Crystal record: PbSi5Se8 (C2/m)

PbSi5Se8 was derived from Sn3Se4 (R-3m) by replacing 16.7% of the Sn by Pb in an ordered pattern, then replacing Sn by Si.

How was it computed?
The DFT code relaxed the cell in r2SCAN+rVV10, with the DFT code's soft PAW datasets, plane waves to 500 eV, Gaussian smearing of 0.1 eV. A copy was also relaxed with rVV10.

Computing times, on virtual CPUs of a shared AMD EPYC server
Method | k-points | One run
r2SCAN+rVV10 | 8×5×8 | 1.9 min on 2 CPUs
rVV10 | 8×5×8 | 77 s on 2 CPUs
HSE06 | 8×5×8 | 78 s on 16 CPUs
One run is the wall time to compute the 14-atom cell from scratch, at fixed geometry with those k-points, plus any analysis of its bands, orbitals and charges, which differs between methods.

An atom moved by 1.1 Å as the cell relaxed, so its bonds may not be those that it was built with. The cell's proportions changed by 31% as it relaxed. A machine-learned potential finds that this structure, once disturbed, distorts and gains at least 52 meV per atom. The density of states is a broadened average over interpolated bands, and can be 20% or more from the value at the Fermi level itself.

What does the calculation predict?
Method | Formation energy (eV/atom) | Volume per atom (Å³) | Density of states within 0.4 eV of E_F (states/eV per atom)
r2SCAN+rVV10 | −0.168 | 21.67 | 0.26
rVV10 | −0.073 | 22.51 | 0.33

It has no band gap in r2SCAN+rVV10, and the states at the Fermi level are mainly Se p, Si p and Si s. It has none in HSE06 either.

Where are the atoms?
The crystal is monoclinic (C2/m). Its primitive cell in extended XYZ format, in Å:
14
Lattice="1.7391 -3.0122 0 5.2491 3.0306 -0.5872 -2.701 0.4487 14.5927" pbc="T T T"
Se -0.605 -0.349 5.591
Se 2.907 -0.33 5.324
Se 4.892 0.816 8.414
Se 1.38 0.797 8.682
Se 2.652 1.531 2.318
Se 0.913 -1.481 2.687
Se 1.635 -1.064 11.687
Se 3.375 1.948 11.319
Pb 0 0 0
Si 3.494 0.009 -0.294
Si -0.242 -0.14 10.298
Si 3.232 -0.142 9.966
Si 4.529 0.607 3.708
Si 1.055 0.609 4.04